Relaxed structures from a DFT study of B on O's site in HfZrO4 (Cmmm)

They can include metastable forms and reference structures, such as a clean host or a free molecule. Learned potentials proposed many of the starting structures, and made any amorphous part.

A periodic cell (BHf24O95Zr24, charge -3), relaxed in r2SCAN:
144
Lattice="-13.71 0 0 -6.855 -6.8707 9.7154 -6.855 6.8707 9.7154" pbc="T T T"
Hf -13.686 0.004 0.046
O -4.804 -0.003 0.004
Zr -3.435 0.005 1.619
Zr -10.747 0.166 1.619
O -15.817 -0.002 3.249
Hf -13.687 0.005 3.193
Hf -6.941 0.012 3.228
O -4.804 -0.003 3.235
O -8.997 0.066 3.205
O -11.65 -0.317 3.449
O -6.898 -1.316 4.849
Zr -10.21 0.003 4.845
Zr -3.436 -0.002 4.835
O -6.87 1.326 4.849
O -10.326 2.131 4.832
O -3.436 2.108 4.845
Zr -13.68 3.398 4.824
Zr -13.72 -3.436 4.864
Zr -6.875 -3.431 4.87
O -17.13 -2.118 4.862
O -10.194 -2.123 4.909
O -13.684 1.319 4.909
O -13.762 -1.386 4.97
O -15.062 -3.491 6.5
O -12.353 -3.455 6.486
Hf -10.27 -3.455 6.477
O -8.195 -3.451 6.489
Hf -17.138 -3.444 6.484
O -5.503 -3.413 6.458
O -15.798 0.042 6.472
Hf -13.697 -0.016 6.461
O -11.62 0.003 6.497
O -8.924 0.017 6.515
Hf -6.846 0.003 6.493
O -4.773 0.002 6.479
Hf -17.125 3.416 6.477
O -15.05 3.417 6.464
Hf -10.282 3.427 6.471
O -8.207 3.38 6.455
O -5.498 3.415 6.469
O -12.358 3.458 6.496
O -6.83 -5.551 8.047
O -17.048 4.748 8.045
O -6.907 5.485 7.985
O -13.725 -5.545 8.106
O -10.291 -4.764 8.11
O -17.181 -4.739 8.122
Zr -6.826 -3.472 8.129
Zr -13.697 -3.435 8.102
O -17.078 -2.082 8.058
O -10.291 -2.115 8.097
O -13.709 -1.325 8.119
O -6.879 -1.321 8.071
Zr -17.121 0.033 8.087
Zr -10.295 -0.005 8.092
O -13.713 1.334 8.116
O -6.84 1.311 8.095
O -17.142 2.131 8.113
O -10.294 2.112 8.101
Zr -13.731 3.439 8.084
Zr -6.865 3.434 8.09
O -10.275 4.753 8.092
O -13.754 5.555 8.105
O -18.505 6.554 9.504
O -19.173 -3.191 9.646
Hf -13.795 -6.858 9.726
Hf -17.148 -3.361 9.713
O -15.045 -3.404 9.704
O -12.36 -3.436 9.726
Hf -10.27 -3.433 9.715
O -8.213 -3.435 9.692
Hf -20.557 -0.043 9.727
O -18.471 0.019 9.707
O -15.787 0.028 9.72
Hf -13.71 0.01 9.713
O -11.629 0.005 9.727
O -8.936 -0.001 9.718
O -19.226 3.442 9.703
O -12.369 3.445 9.71
Hf -10.286 3.437 9.713
O -8.216 3.394 9.703
Hf -17.151 3.53 9.728
O -15.063 3.454 9.727
O -15.852 -6.803 9.751
B -19.856 -5.568 11.335
O -13.717 -5.532 11.335
O -10.277 -4.755 11.335
O -17.076 -4.675 11.335
Zr -20.553 -3.544 11.335
Zr -13.726 -3.427 11.335
O -10.282 -2.108 11.335
O -17.084 -2.049 11.335
O -20.534 -1.291 11.335
O -13.709 -1.314 11.335
Zr -10.264 0.002 11.335
Zr -17.146 0.063 11.335
O -20.57 1.309 11.335
O -13.708 1.337 11.335
O -10.295 2.113 11.335
O -17.131 2.167 11.335
Zr -20.577 3.423 11.335
Zr -13.711 3.449 11.335
O -17.207 4.811 11.335
O -10.287 4.754 11.335
O -20.705 5.458 11.335
O -13.733 5.554 11.335
O -12.36 -3.436 12.944
Hf -20.556 -0.042 12.943
O -15.787 0.028 12.95
O -11.629 0.005 12.943
Hf -17.151 3.53 12.942
O -15.063 3.454 12.942
O -21.922 -3.436 12.977
Hf -17.147 -3.361 12.957
O -15.044 -3.403 12.965
Hf -10.27 -3.433 12.955
O -19.171 -3.191 13.023
O -22.646 -0.001 12.953
O -18.471 0.019 12.963
Hf -13.71 0.01 12.956
O -21.926 3.394 12.967
O -19.225 3.441 12.968
O -12.369 3.445 12.959
Hf -10.286 3.437 12.957
Zr -13.697 -3.435 14.568
O -17.077 -2.082 14.612
O -10.291 -2.115 14.573
O -20.589 -1.322 14.598
O -13.708 -1.324 14.551
Zr -17.12 0.033 14.582
Zr -10.295 -0.005 14.578
O -20.551 1.311 14.575
O -13.713 1.334 14.554
O -17.141 2.13 14.557
O -10.294 2.112 14.569
O -22.634 0.017 16.154
Hf -20.556 0.003 16.177
O -18.483 0.002 16.191
O -15.798 0.042 16.198
Hf -13.695 -0.015 16.209
O -11.62 0.004 16.174
Zr -23.918 0.002 17.825
Zr -17.145 -0.003 17.835
O -15.817 -0.002 19.421

A periodic cell (BHf24O95Zr24, charge -1, atomic moments summing to 1.4 μB), relaxed in r2SCAN:
144
Lattice="-13.71 0 0 -6.855 -6.8707 9.7154 -6.855 6.8707 9.7154" pbc="T T T"
O -11.634 0.008 0.013
Hf -6.797 0.011 0.016
Zr -10.252 0.003 1.619
Zr -3.075 0.071 1.62
O -11.634 0.008 3.225
O -8.921 -0.001 3.246
Hf -6.798 0.011 3.223
O -4.733 0.047 3.185
Hf -13.736 -0.07 3.255
O -15.795 -0.274 3.439
O -6.822 -1.317 4.848
Zr -10.3 -0.001 4.841
O -17.115 2.123 4.838
O -10.284 2.109 4.844
Zr -13.738 3.415 4.848
Zr -13.711 -3.442 4.867
Zr -6.839 -3.43 4.858
O -10.297 -2.115 4.861
O -3.519 -2.128 4.899
O -13.678 -1.351 4.918
Zr -3.528 -0.003 4.851
O -13.743 1.314 4.857
O -6.838 1.324 4.853
O -12.364 -3.459 6.487
O -5.522 -3.456 6.492
Hf -17.152 -3.448 6.479
O -15.066 -3.44 6.485
Hf -10.286 -3.442 6.48
O -8.205 -3.422 6.468
O -15.816 0.004 6.484
Hf -13.747 0.012 6.478
O -11.644 0.031 6.471
O -8.951 0.001 6.47
Hf -6.879 -0.008 6.476
O -4.803 0.003 6.521
Hf -17.141 3.428 6.473
O -15.06 3.449 6.487
O -12.377 3.415 6.462
Hf -10.297 3.424 6.475
O -8.211 3.431 6.468
O -5.509 3.412 6.467
O -6.823 5.519 8.036
O -6.887 -5.557 8.097
O -13.694 -5.547 8.101
O -17.14 -4.762 8.111
O -10.26 -4.747 8.116
Zr -6.882 -3.456 8.106
Zr -13.711 -3.432 8.098
O -17.137 -2.119 8.103
O -10.309 -2.095 8.076
O -13.719 -1.318 8.101
O -6.86 -1.319 8.093
Zr -17.136 -0.006 8.095
Zr -10.306 0.021 8.089
O -13.719 1.331 8.106
O -6.882 1.325 8.083
O -17.137 2.112 8.098
O -10.279 2.124 8.105
Zr -13.694 3.441 8.097
Zr -6.856 3.429 8.087
O -10.374 4.743 8.055
O -17.152 4.756 8.093
O -13.677 5.553 8.106
O -8.94 6.596 9.515
O -19.212 -3.433 9.71
Hf -17.126 -3.439 9.716
O -15.053 -3.43 9.721
O -12.363 -3.42 9.712
Hf -10.271 -3.388 9.714
O -8.21 -3.294 9.693
O -18.498 0.005 9.718
O -15.8 0 9.725
Hf -13.716 0.006 9.716
O -11.639 0.017 9.717
O -8.951 0.021 9.708
Hf -6.872 0.018 9.701
O -19.218 3.414 9.705
Hf -17.138 3.438 9.712
O -15.058 3.44 9.708
O -12.363 3.443 9.727
Hf -10.278 3.493 9.718
O -8.198 3.457 9.706
Hf -6.882 6.801 9.699
O -11.588 -6.823 9.769
B -21.335 -5.511 11.335
O -13.719 -5.533 11.335
O -17.133 -4.756 11.335
O -10.265 -4.722 11.335
Zr -13.69 -3.427 11.334
Zr -20.493 -3.335 11.336
O -17.154 -2.111 11.335
O -10.313 -2.076 11.335
O -20.615 -1.254 11.335
O -13.715 -1.315 11.335
Zr -17.159 0.004 11.335
Zr -10.286 0.042 11.335
O -20.571 1.336 11.335
O -13.721 1.329 11.335
O -17.137 2.114 11.335
O -10.287 2.149 11.335
Zr -20.558 3.423 11.334
Zr -13.717 3.444 11.335
O -17.136 4.756 11.335
O -10.232 4.787 11.335
O -20.461 5.506 11.334
O -13.706 5.551 11.335
O -15.053 -3.43 12.948
O -15.8 0 12.944
O -12.363 3.443 12.942
O -19.212 -3.433 12.961
Hf -17.126 -3.439 12.953
O -12.363 -3.42 12.958
Hf -10.271 -3.388 12.956
O -21.92 -3.293 12.977
O -22.662 0.021 12.962
Hf -20.583 0.018 12.969
O -18.498 0.005 12.951
Hf -13.716 0.005 12.953
O -11.639 0.017 12.952
O -19.218 3.414 12.964
Hf -17.138 3.438 12.957
O -15.058 3.44 12.961
O -21.908 3.457 12.963
Hf -10.278 3.494 12.951
Zr -13.711 -3.432 14.571
O -17.137 -2.119 14.566
O -10.309 -2.095 14.593
O -20.57 -1.319 14.577
O -13.719 -1.318 14.569
Zr -17.137 -0.006 14.575
Zr -10.307 0.021 14.581
O -20.591 1.325 14.586
O -13.719 1.332 14.564
O -17.137 2.112 14.572
O -10.279 2.123 14.564
O -18.513 0.002 16.149
O -22.661 0.002 16.2
Hf -20.589 -0.008 16.194
O -15.816 0.005 16.186
Hf -13.747 0.012 16.191
O -11.645 0.031 16.198
Zr -24.009 -0.002 17.829
Zr -17.238 -0.003 17.819
O -22.631 -0.001 19.424

A periodic cell (BHf24O95Zr24, charge +1), relaxed in r2SCAN:
144
Lattice="-13.71 0 0 -6.855 -6.8707 9.7154 -6.855 6.8707 9.7154" pbc="T T T"
O -9.011 0 0.01
Zr -3.528 0.002 1.631
Zr -10.453 0.127 1.685
Hf -13.622 0 3.224
O -8.937 0.007 3.234
Hf -6.889 -0.012 3.235
O -15.755 0.057 3.17
O -4.779 -0.002 3.274
O -11.608 -0.19 3.426
Zr -13.742 -3.42 4.841
O -17.12 -2.114 4.846
O -6.864 -1.364 4.849
O -13.742 -1.302 4.808
Zr -17.059 0.002 4.838
O -13.685 1.325 4.833
O -10.266 2.123 4.841
O -10.208 -2.126 4.889
Zr -10.177 0 4.888
O -6.873 1.279 4.881
O -17.117 2.11 4.869
Zr -13.683 3.429 4.883
Zr -6.86 3.393 4.853
O -12.363 -3.435 6.441
O -4.741 -0.018 6.449
Hf -10.292 -3.45 6.462
O -8.19 -3.479 6.495
O -5.518 -3.494 6.481
Hf -17.142 -3.427 6.475
O -15.055 -3.405 6.484
Hf -6.808 -0.089 6.473
O -15.765 -0.012 6.486
Hf -13.671 0.004 6.462
O -11.601 0.002 6.479
O -8.887 -0.048 6.541
Hf -17.135 3.441 6.48
O -15.053 3.442 6.478
O -12.361 3.426 6.476
Hf -10.268 3.427 6.475
O -8.196 3.4 6.471
O -5.498 3.386 6.452
O -6.993 -5.632 8.018
O -6.804 5.458 7.954
O -13.733 -5.549 8.088
O -10.289 -4.767 8.097
O -17.1 -4.748 8.087
Zr -6.908 -3.578 8.052
Zr -13.665 -3.439 8.075
O -17.22 -2.125 8.134
O -10.279 -2.13 8.091
O -6.768 -1.419 8.141
O -13.681 -1.326 8.071
Zr -17.136 0.015 8.086
Zr -10.284 -0.012 8.104
O -13.704 1.321 8.08
O -6.842 1.26 8.083
O -17.133 2.122 8.095
O -10.261 2.108 8.101
Zr -6.832 3.345 8.066
Zr -13.712 3.433 8.102
O -17.206 4.785 8.106
O -10.31 4.759 8.086
O -13.733 5.547 8.087
Hf -7.102 6.634 9.564
O -18.684 -6.552 9.693
Hf -17.026 -3.444 9.723
O -15.018 -3.421 9.693
O -12.345 -3.437 9.712
Hf -10.273 -3.435 9.712
O -8.162 -3.436 9.726
O -18.484 0.032 9.707
O -15.79 -0.016 9.704
Hf -13.707 -0.007 9.69
O -11.622 -0.011 9.72
O -8.922 -0.031 9.72
Hf -6.85 -0.029 9.69
O -19.229 3.418 9.703
O -15.062 3.448 9.707
O -12.364 3.429 9.709
Hf -10.282 3.442 9.709
Hf -17.14 3.466 9.729
O -8.186 3.502 9.694
Hf -13.809 6.861 9.72
O -9.046 6.857 9.703
O -19.155 -4.079 9.945
B -19.358 -5.512 10.546
O -13.718 -5.556 11.337
O -10.302 -4.763 11.32
Zr -13.685 -3.453 11.337
O -17.204 -2.101 11.293
O -10.249 -2.127 11.346
O -20.521 -1.358 11.325
O -13.697 -1.342 11.302
Zr -17.148 0.03 11.319
Zr -10.277 -0.003 11.336
O -20.576 1.312 11.318
O -13.719 1.312 11.311
O -17.134 2.137 11.34
O -10.263 2.11 11.321
Zr -20.555 3.41 11.325
Zr -13.715 3.429 11.323
O -17.221 4.796 11.307
O -10.303 4.759 11.335
O -13.714 5.539 11.332
O -20.56 5.589 11.312
O -16.918 -4.705 11.38
Zr -20.596 -3.37 11.389
O -21.89 -3.569 12.927
O -22.643 -0.007 12.946
O -18.496 0.005 12.942
O -15.8 -0.029 12.927
Hf -13.715 -0.029 12.907
O -11.632 -0.004 12.943
O -21.912 3.434 12.927
O -15.058 3.441 12.937
O -12.366 3.412 12.948
Hf -10.283 3.429 12.944
Hf -17.142 3.502 12.941
O -12.351 -3.477 12.95
Hf -10.293 -3.459 12.956
O -19.208 -3.411 12.968
Hf -17.116 -3.385 12.963
O -15.032 -3.388 12.951
Hf -20.565 0.031 12.973
O -19.232 3.445 12.956
O -13.713 -1.359 14.521
O -13.746 1.301 14.521
O -17.137 2.121 14.547
Zr -13.707 3.404 14.544
O -23.973 -2.12 14.556
O -17.131 -2.1 14.591
O -20.604 -1.326 14.558
Zr -17.125 0.018 14.555
Zr -10.302 0 14.57
O -20.6 1.329 14.568
O -23.981 2.115 14.573
O -18.533 0.015 16.147
Hf -13.735 -0.034 16.107
O -22.687 0 16.217
Hf -20.612 -0.005 16.194
O -15.836 -0.029 16.192
O -11.655 0.023 16.16
Zr -24.023 0.02 17.818
Zr -17.268 -0.001 17.78
O -18.555 0 19.424

A periodic cell (BHf24O95Zr24, charge +3), relaxed in r2SCAN:
144
Lattice="-13.71 0 0 -6.855 -6.8707 9.7154 -6.855 6.8707 9.7154" pbc="T T T"
Hf -6.844 -0.002 0.009
O -4.777 -0.004 0.006
Zr -3.44 0.009 1.634
Zr -10.157 -0.121 1.708
O -15.73 0.057 3.208
Hf -13.655 -0.091 3.347
O -11.594 -0.04 3.255
Hf -6.8 0.004 3.252
O -4.745 0.01 3.259
O -8.913 0.057 3.254
O -17.115 -2.092 4.841
O -10.262 -2.115 4.857
O -13.69 -1.332 4.883
O -6.847 -1.339 4.852
Zr -17.085 0.026 4.868
Zr -10.281 0.003 4.913
O -13.677 1.304 4.874
O -6.853 1.302 4.885
O -17.136 2.134 4.888
O -10.305 2.114 4.862
Zr -13.719 3.421 4.904
Zr -6.911 3.411 4.862
Hf -17.132 -3.425 6.43
O -5.507 -3.459 6.483
O -15.045 -3.416 6.481
O -12.355 -3.441 6.471
Hf -10.283 -3.423 6.487
O -8.19 -3.449 6.479
O -15.771 0.005 6.494
Hf -13.697 0.011 6.536
O -11.614 -0.007 6.501
O -8.916 -0.022 6.499
Hf -6.83 -0.048 6.477
O -4.751 -0.003 6.463
O -12.376 3.432 6.492
Hf -10.294 3.429 6.505
O -8.216 3.437 6.494
O -5.529 3.443 6.458
Hf -17.16 3.492 6.476
O -15.073 3.454 6.503
Zr -6.896 -3.488 8.049
O -13.713 -5.556 8.097
O -6.916 -5.581 8.057
O -10.278 -4.757 8.094
O -17.065 -4.715 8.08
Zr -13.669 -3.448 8.081
O -17.176 -2.085 8.085
O -10.258 -2.12 8.11
O -6.803 -1.374 8.143
O -13.701 -1.335 8.113
Zr -10.261 -0.004 8.126
Zr -17.139 0.057 8.094
O -13.708 1.322 8.118
O -6.841 1.3 8.087
O -17.147 2.143 8.083
O -10.275 2.112 8.106
Zr -13.719 3.439 8.121
Zr -6.846 3.384 8.09
O -17.196 4.817 8.146
O -10.288 4.766 8.102
O -13.721 5.55 8.107
O -6.787 5.534 8.094
Hf -17.018 -3.312 9.635
Hf -6.953 6.779 9.625
O -15.822 -6.853 9.738
O -8.941 -6.816 9.73
O -15.038 -3.476 9.732
O -8.17 -3.499 9.743
O -12.352 -3.441 9.717
Hf -10.286 -3.441 9.724
Hf -20.55 0.02 9.71
O -18.472 0.018 9.715
O -15.791 -0.024 9.712
Hf -13.701 -0.009 9.733
O -11.618 -0.01 9.725
O -8.914 -0.008 9.729
O -19.222 3.428 9.719
Hf -17.141 3.415 9.706
O -15.069 3.444 9.726
O -12.365 3.444 9.725
Hf -10.284 3.44 9.72
O -8.19 3.473 9.713
O -18.586 -6.393 9.807
O -19.139 -3.838 9.757
B -18.888 -5.118 10.55
O -13.693 -5.556 11.341
O -17.579 -4.825 11.263
O -10.308 -4.756 11.344
O -17.148 -2.146 11.321
O -10.254 -2.121 11.347
O -20.501 -1.333 11.317
O -13.709 -1.341 11.338
Zr -17.132 0.008 11.335
Zr -10.275 0.003 11.337
O -20.562 1.333 11.343
O -13.714 1.317 11.336
O -17.136 2.108 11.339
O -10.266 2.118 11.334
Zr -20.561 3.436 11.331
Zr -13.71 3.43 11.336
O -17.176 4.75 11.328
O -10.273 4.774 11.331
O -20.523 5.639 11.318
O -13.733 5.552 11.349
Zr -20.659 -3.357 11.403
Zr -13.677 -3.447 11.351
O -21.925 -3.533 12.95
O -15.109 -3.509 12.909
Hf -13.71 -0.012 12.939
O -12.357 3.438 12.95
O -21.898 3.469 12.948
Hf -10.275 3.451 12.934
O -19.261 -3.392 12.979
Hf -17.194 -3.402 13
O -12.384 -3.448 12.979
Hf -10.324 -3.443 12.966
O -22.633 -0.004 12.953
Hf -20.553 0.01 12.97
O -18.477 -0.009 12.958
O -15.793 -0.012 12.951
O -11.625 0 12.953
Hf -17.139 3.397 12.982
O -15.06 3.434 12.956
O -19.22 3.453 12.957
Zr -10.289 0.012 14.549
O -23.983 -2.095 14.563
O -17.154 -2.125 14.566
O -20.589 -1.332 14.573
O -13.727 -1.344 14.553
Zr -17.121 0.002 14.571
O -20.561 1.312 14.577
O -13.71 1.311 14.563
O -23.976 2.126 14.561
O -17.137 2.107 14.584
Zr -20.573 3.394 14.573
Zr -13.693 3.426 14.55
Hf -13.709 -0.008 16.144
O -22.652 0.017 16.205
Hf -20.554 -0.023 16.202
O -18.487 -0.004 16.186
O -15.794 -0.034 16.198
O -11.62 0.028 16.198
Zr -17.17 0.007 17.797
Zr -23.945 0.067 17.765

A periodic cell (BHf24O95Zr24, charge -2, atomic moments summing to 0.7 μB), relaxed in r2SCAN:
144
Lattice="-13.71 0 0 -6.855 -6.8707 9.7154 -6.855 6.8707 9.7154" pbc="T T T"
Zr -10.264 0.003 1.62
Zr -3.025 0.093 1.626
Hf -13.756 -0.004 3.23
O -11.624 0.011 3.232
O -8.916 -0.003 3.242
Hf -6.785 0.011 3.228
O -4.722 0.057 3.19
O -15.793 -0.325 3.451
O -6.816 -1.319 4.849
Zr -10.301 -0.002 4.837
O -17.098 2.123 4.835
O -10.284 2.107 4.843
Zr -13.745 3.412 4.836
Zr -13.707 -3.429 4.865
Zr -6.837 -3.433 4.869
O -10.296 -2.116 4.86
O -3.53 -2.131 4.907
O -13.674 -1.356 4.943
Zr -3.52 -0.004 4.851
O -13.745 1.326 4.902
O -6.838 1.321 4.852
Zr -6.857 3.433 4.853
Hf -17.153 -3.455 6.48
O -12.361 -3.469 6.491
O -5.52 -3.46 6.497
O -15.066 -3.448 6.484
Hf -10.282 -3.444 6.48
O -8.205 -3.42 6.466
O -15.812 0.002 6.49
Hf -13.738 -0.005 6.473
O -11.636 0.034 6.476
O -8.947 0.001 6.47
Hf -6.876 -0.008 6.487
O -4.798 0.008 6.521
Hf -17.139 3.425 6.472
O -12.375 3.42 6.462
Hf -10.299 3.419 6.474
O -8.213 3.415 6.464
O -5.506 3.389 6.463
O -15.063 3.459 6.492
O -10.376 4.743 8.049
O -6.825 5.496 7.988
O -6.878 -5.561 8.063
O -13.693 -5.544 8.103
O -17.136 -4.764 8.114
O -10.25 -4.745 8.116
Zr -6.883 -3.474 8.126
Zr -13.717 -3.434 8.099
O -17.127 -2.116 8.096
O -10.32 -2.092 8.07
O -13.714 -1.323 8.115
O -6.855 -1.327 8.082
Zr -17.131 -0.006 8.095
Zr -10.299 0.025 8.085
O -13.716 1.334 8.113
O -6.878 1.313 8.094
O -17.134 2.112 8.101
O -10.277 2.126 8.11
Zr -13.692 3.442 8.088
Zr -6.856 3.423 8.084
O -17.149 4.754 8.091
O -13.671 5.557 8.104
O -8.933 6.565 9.508
Hf -13.637 -6.859 9.727
O -19.203 -3.408 9.698
Hf -17.138 -3.43 9.714
O -15.055 -3.434 9.722
O -12.366 -3.426 9.711
Hf -10.271 -3.38 9.712
O -8.229 -3.259 9.686
O -18.491 0 9.718
O -15.796 0.002 9.727
Hf -13.714 0.01 9.714
O -11.636 0.023 9.716
O -8.951 0.012 9.71
Hf -6.867 -0.027 9.718
O -19.216 3.416 9.704
Hf -17.137 3.439 9.711
O -15.056 3.447 9.709
O -12.363 3.449 9.727
Hf -10.278 3.507 9.721
O -8.198 3.455 9.705
Hf -6.876 6.811 9.709
O -18.473 6.863 9.715
O -15.768 6.869 9.713
O -11.576 -6.813 9.764
B -21.271 -5.547 11.327
O -13.715 -5.535 11.336
O -17.143 -4.754 11.333
O -10.251 -4.711 11.335
Zr -20.528 -3.463 11.344
Zr -13.693 -3.429 11.334
O -17.138 -2.11 11.337
O -10.338 -2.068 11.332
O -20.59 -1.283 11.337
O -13.711 -1.317 11.333
Zr -17.157 0.002 11.336
Zr -10.281 0.048 11.334
O -20.57 1.326 11.333
O -13.716 1.334 11.334
O -17.135 2.115 11.333
O -10.287 2.154 11.334
Zr -20.558 3.427 11.335
Zr -13.716 3.446 11.336
O -17.135 4.755 11.335
O -10.231 4.795 11.334
O -20.462 5.505 11.333
O -13.699 5.553 11.335
O -15.055 -3.439 12.947
O -15.796 0.003 12.943
O -12.363 3.446 12.943
Hf -10.278 3.507 12.948
O -19.206 -3.426 12.972
Hf -17.136 -3.435 12.956
O -12.365 -3.424 12.957
Hf -10.264 -3.376 12.957
O -21.944 -3.202 13.004
O -22.662 0.015 12.96
Hf -20.578 -0.017 12.954
O -18.491 0.005 12.951
Hf -13.714 0.007 12.95
O -11.636 0.022 12.95
O -19.214 3.413 12.962
Hf -17.136 3.437 12.957
O -15.055 3.445 12.962
O -21.908 3.454 12.963
O -17.13 -2.116 14.57
O -10.335 -2.092 14.604
O -20.551 -1.315 14.591
O -13.713 -1.326 14.551
Zr -17.131 -0.005 14.576
Zr -10.303 0.024 14.583
O -20.585 1.324 14.575
O -13.714 1.332 14.553
O -17.133 2.113 14.569
O -10.277 2.125 14.559
O -22.653 0.003 16.194
Hf -20.581 0.003 16.182
O -18.504 0.011 16.151
O -15.809 0.006 16.179
Hf -13.736 -0.005 16.19
O -11.633 0.035 16.195
Zr -23.997 -0.003 17.828
Zr -17.226 -0.001 17.822

A periodic cell (BHf24O95Zr24, atomic moments summing to 0.7 μB), relaxed in r2SCAN:
144
Lattice="-13.71 0 0 -6.855 -6.8707 9.7154 -6.855 6.8707 9.7154" pbc="T T T"
O -9.044 0 0.025
Zr -3.531 0 1.645
Zr -10.476 0.1 1.756
Hf -13.586 -0.024 3.173
O -8.936 0.045 3.246
Hf -6.882 0.008 3.237
O -15.757 0.056 3.167
O -4.78 0.004 3.283
O -11.592 -0.3 3.52
O -17.105 -2.102 4.843
O -13.746 -1.335 4.836
O -6.875 -1.336 4.849
Zr -17.035 0.015 4.836
O -13.665 1.307 4.81
O -10.265 2.12 4.845
Zr -13.709 3.41 4.843
Zr -6.848 3.418 4.85
Zr -13.73 -3.431 4.85
O -10.167 -2.135 4.909
Zr -10.16 -0.003 4.923
O -6.869 1.307 4.872
O -17.107 2.126 4.87
Hf -13.658 -0.008 6.436
O -4.729 -0.003 6.449
Hf -10.271 -3.455 6.478
O -8.191 -3.474 6.483
O -5.508 -3.46 6.463
Hf -17.133 -3.411 6.471
O -15.052 -3.439 6.481
O -12.356 -3.438 6.456
O -15.75 0.029 6.477
O -11.591 -0.001 6.501
Hf -6.799 -0.05 6.478
O -15.056 3.44 6.474
O -12.365 3.426 6.462
Hf -10.278 3.426 6.474
O -8.195 3.407 6.475
O -5.496 3.398 6.454
Hf -17.134 3.464 6.484
O -8.879 -0.016 6.567
O -6.8 5.472 7.987
O -13.741 -5.552 8.098
O -6.972 -5.613 8.062
O -10.306 -4.775 8.107
O -17.133 -4.719 8.102
Zr -6.849 -3.517 8.089
Zr -13.683 -3.433 8.084
O -17.101 -2.079 8.076
O -10.263 -2.131 8.106
O -6.837 -1.372 8.093
O -13.688 -1.321 8.073
Zr -17.115 0.033 8.082
Zr -10.274 -0.013 8.127
O -13.697 1.323 8.077
O -6.817 1.275 8.1
O -17.127 2.147 8.098
O -10.275 2.109 8.102
Zr -6.835 3.348 8.074
Zr -13.708 3.428 8.087
O -17.223 4.809 8.115
O -10.314 4.76 8.089
O -13.743 5.547 8.093
Hf -7.136 6.653 9.576
O -8.171 -3.496 9.743
O -19.173 -3.378 9.662
Hf -17.089 -3.375 9.714
O -15.023 -3.403 9.701
O -12.345 -3.435 9.71
Hf -10.261 -3.445 9.72
Hf -20.551 -0.062 9.705
O -18.472 0.012 9.7
O -15.783 0.018 9.714
Hf -13.705 0.001 9.685
O -11.622 -0.006 9.733
O -8.92 -0.023 9.739
O -19.228 3.412 9.711
O -12.369 3.434 9.709
Hf -10.289 3.436 9.709
Hf -17.142 3.479 9.73
O -15.064 3.459 9.707
O -8.2 3.459 9.681
Hf -13.833 6.864 9.722
O -11.718 6.862 9.722
O -18.726 -6.468 9.799
B -19.461 -5.827 10.934
O -13.722 -5.547 11.332
O -10.32 -4.766 11.332
O -17.021 -4.688 11.347
Zr -20.479 -3.435 11.31
Zr -13.684 -3.438 11.327
O -17.131 -2.07 11.336
O -10.258 -2.121 11.342
O -20.516 -1.354 11.339
O -13.699 -1.326 11.313
Zr -17.146 0.045 11.326
O -20.579 1.286 11.32
O -13.713 1.323 11.315
O -10.276 2.111 11.326
O -17.136 2.152 11.344
Zr -20.573 3.384 11.328
Zr -13.714 3.437 11.328
O -17.228 4.811 11.317
O -10.302 4.758 11.334
O -20.667 5.489 11.299
O -13.728 5.549 11.341
Zr -10.275 -0.004 11.353
O -21.869 -3.56 12.885
O -15.798 0.003 12.941
Hf -13.716 -0.01 12.916
O -21.919 3.397 12.942
O -15.065 3.446 12.932
Hf -10.287 3.433 12.949
O -12.341 -3.451 12.954
O -19.189 -3.394 12.98
Hf -17.103 -3.387 12.961
O -15.028 -3.407 12.951
Hf -10.26 -3.45 12.952
O -22.653 -0.002 12.966
Hf -20.569 -0.008 12.964
O -18.493 0.007 12.952
O -11.634 0.005 12.963
O -19.231 3.439 12.952
O -12.37 3.427 12.953
Hf -17.149 3.504 12.958
O -13.725 -1.335 14.541
O -13.745 1.317 14.537
O -23.965 -2.104 14.561
O -17.117 -2.097 14.594
O -20.625 -1.336 14.573
Zr -17.129 0.018 14.561
Zr -10.307 0.013 14.593
O -20.603 1.311 14.573
O -23.988 2.12 14.575
O -17.149 2.12 14.552
Zr -13.73 3.431 14.563
O -18.548 0.008 16.147
Hf -13.751 0.001 16.129
Hf -20.632 -0.004 16.194
O -15.845 -0.012 16.212
O -11.671 0.037 16.184
O -22.714 0.022 16.267
Zr -17.303 -0.001 17.786
Zr -24.062 0.062 17.86
O -15.925 0.001 19.417
